Relaxed structures: YOF

In YOF, every Y atom was replaced by In, La or Lu. Each began in the structure of YOF, and the atoms and the lattice relaxed within its symmetry.

YOF (R-3m), relaxed in PBE (GPAW):
{"group": "R-3m", "cell": {"a": 3.804, "c": 19.021}, "sites": [["F", "6c", 0, 0, 0.1299], ["O", "6c", 0, 0, 0.3782], ["Y", "6c", 0, 0, 0.2591]]}

InOF (R-3m), unstable to distortion according to a learned potential, relaxed in PBEsol (VASP):
{"group": "R-3m", "cell": {"a": 3.654, "c": 18.46}, "sites": [["F", "6c", 0, 0, 0.1331], ["In", "6c", 0, 0, 0.2579], ["O", "6c", 0, 0, 0.3812]]}

InOF (R-3m), unstable to distortion according to a learned potential, relaxed in PBE (GPAW):
{"group": "R-3m", "cell": {"a": 3.678, "c": 18.771}, "sites": [["F", "6c", 0, 0, 0.1327], ["In", "6c", 0, 0, 0.2581], ["O", "6c", 0, 0, 0.3809]]}

LuOF (R-3m), relaxed in PBE (GPAW):
{"group": "R-3m", "cell": {"a": 3.756, "c": 18.823}, "sites": [["F", "6c", 0, 0, 0.1304], ["Lu", "6c", 0, 0, 0.2595], ["O", "6c", 0, 0, 0.3786]]}
